Relaxed structures: Ti2Pt2InSb

In Ti2Pt2InSb, a fraction x of the In atoms was replaced by Al. Every composition used one cell of 12 atoms with 2 of these sites, and the atoms and the lattice relaxed.

Ti2Pt2InSb (I-42d), relaxed in MS0 (VASP):
{"group": "I-42d", "cell": {"a": 6.157, "c": 12.357}, "sites": [["In", "4a", 0, 0, 0], ["Pt", "8d", 0.242, 0.75, 0.625], ["Sb", "4b", 0, 0, 0.5], ["Ti", "8c", 0, 0, 0.2453]]}

Ti4Pt4AlInSb2 (I-4), relaxed in PBEsol (GPAW):
{"group": "I-4", "cell": {"a": 6.099, "c": 12.237}, "sites": [["Al", "2c", 0, 0.5, 0.25], ["In", "2a", 0, 0, 0], ["Pt", "8g", 0.2402, 0.2542, 0.3709], ["Sb", "2b", 0, 0, 0.5], ["Sb", "2d", 0, 0.5, 0.75], ["Ti", "4e", 0, 0, 0.2455], ["Ti", "4f", 0, 0.5, 0.0059]]}

Ti4Pt4AlInSb2 (I-4), relaxed in r2SCAN (VASP):
{"group": "I-4", "cell": {"a": 6.136, "c": 12.317}, "sites": [["Al", "2c", 0, 0.5, 0.25], ["In", "2a", 0, 0, 0], ["Pt", "8g", 0.2395, 0.2547, 0.3706], ["Sb", "2b", 0, 0, 0.5], ["Sb", "2d", 0, 0.5, 0.75], ["Ti", "4e", 0, 0, 0.2453], ["Ti", "4f", 0, 0.5, 0.0067]]}

Ti4Pt4AlInSb2 (I-4), relaxed in MS0 (VASP):
{"group": "I-4", "cell": {"a": 6.11, "c": 12.255}, "sites": [["Al", "2c", 0, 0.5, 0.25], ["In", "2a", 0, 0, 0], ["Pt", "8g", 0.2406, 0.252, 0.371], ["Sb", "2b", 0, 0, 0.5], ["Sb", "2d", 0, 0.5, 0.75], ["Ti", "4e", 0, 0, 0.2453], ["Ti", "4f", 0, 0.5, 0.0061]]}

Ti2Pt2AlSb (I-42d), relaxed in HSE06 (VASP):
{"group": "I-42d", "cell": {"a": 6.057, "c": 12.141}, "sites": [["Al", "4a", 0, 0, 0], ["Pt", "8d", 0.2386, 0.75, 0.125], ["Sb", "4b", 0, 0, 0.5], ["Ti", "8c", 0, 0, 0.2442]]}

Ti2Pt2AlSb (I-42d), relaxed in PBEsol (GPAW):
{"group": "I-42d", "cell": {"a": 6.06, "c": 12.108}, "sites": [["Al", "4a", 0, 0, 0], ["Pt", "8d", 0.2372, 0.75, 0.125], ["Sb", "4b", 0, 0, 0.5], ["Ti", "8c", 0, 0, 0.2452]]}

Ti2Pt2AlSb (I-42d), relaxed in MS0 (VASP):
{"group": "I-42d", "cell": {"a": 6.069, "c": 12.133}, "sites": [["Al", "4a", 0, 0, 0], ["Pt", "8d", 0.2398, 0.75, 0.125], ["Sb", "4b", 0, 0, 0.5], ["Ti", "8c", 0, 0, 0.2448]]}
